Relaxed structures: CdS

Biaxial strain was applied to CdS in the (001) plane. Positive strain is tensile. The atoms and the rest of the lattice relaxed, so that the only stress is the imposed one.

CdS (F-43m), relaxed in revTPSS (VASP):
{"group": "F-43m", "cell": {"a": 5.906}, "sites": [["Cd", "4a", 0, 0, 0], ["S", "4c", 0.25, 0.25, 0.25]]}

CdS (F-43m), -1.2% biaxial strain in the (001) plane, relaxed in PBE (VASP):
{"group": "I-4m2", "cell": {"a": 4.147, "c": 6.035}, "sites": [["Cd", "2a", 0, 0, 0], ["S", "2d", 0, 0.5, 0.75]]}

CdS (F-43m), -1.2% biaxial strain in the (001) plane, relaxed in revTPSS (VASP):
{"group": "I-4m2", "cell": {"a": 4.126, "c": 6.01}, "sites": [["Cd", "2a", 0, 0, 0], ["S", "2d", 0, 0.5, 0.75]]}

CdS (F-43m), -2.4% biaxial strain in the (001) plane, relaxed in PBEsol (Quantum ESPRESSO):
{"group": "I-4m2", "cell": {"a": 4.027, "c": 6.038}, "sites": [["Cd", "2a", 0, 0, 0], ["S", "2d", 0, 0.5, 0.75]]}

CdS (F-43m), -2.4% biaxial strain in the (001) plane, relaxed in PBE (VASP):
{"group": "I-4m2", "cell": {"a": 4.097, "c": 6.132}, "sites": [["Cd", "2a", 0, 0, 0], ["S", "2d", 0, 0.5, 0.75]]}

CdS (F-43m), -2.4% biaxial strain in the (001) plane, relaxed in revTPSS (VASP):
{"group": "I-4m2", "cell": {"a": 4.076, "c": 6.109}, "sites": [["Cd", "2a", 0, 0, 0], ["S", "2d", 0, 0.5, 0.75]]}

CdS (F-43m), -3.6% biaxial strain in the (001) plane, relaxed in PBEsol (Quantum ESPRESSO):
{"group": "I-4m2", "cell": {"a": 3.977, "c": 6.129}, "sites": [["Cd", "2a", 0, 0, 0], ["S", "2d", 0, 0.5, 0.75]]}

CdS (F-43m), -3.6% biaxial strain in the (001) plane, relaxed in PBE (VASP):
{"group": "I-4m2", "cell": {"a": 4.046, "c": 6.227}, "sites": [["Cd", "2a", 0, 0, 0], ["S", "2d", 0, 0.5, 0.75]]}

CdS (F-43m), -3.6% biaxial strain in the (001) plane, relaxed in revTPSS (VASP):
{"group": "I-4m2", "cell": {"a": 4.026, "c": 6.211}, "sites": [["Cd", "2a", 0, 0, 0], ["S", "2d", 0, 0.5, 0.75]]}

CdS (F-43m), -3.6% biaxial strain in the (001) plane, other dimensions held, relaxed in PBEsol (Quantum ESPRESSO):
{"group": "I-4m2", "cell": {"a": 3.977, "c": 5.835}, "sites": [["Cd", "2a", 0, 0, 0], ["S", "2d", 0, 0.5, 0.75]]}

CdS (F-43m), -3.6% biaxial strain in the (001) plane, other dimensions held, relaxed in PBE (VASP):
{"group": "I-4m2", "cell": {"a": 4.046, "c": 5.936}, "sites": [["Cd", "2a", 0, 0, 0], ["S", "2d", 0, 0.5, 0.75]]}

CdS (F-43m), -3.6% biaxial strain in the (001) plane, other dimensions held, relaxed in revTPSS (VASP):
{"group": "I-4m2", "cell": {"a": 4.026, "c": 5.906}, "sites": [["Cd", "2a", 0, 0, 0], ["S", "2d", 0, 0.5, 0.75]]}
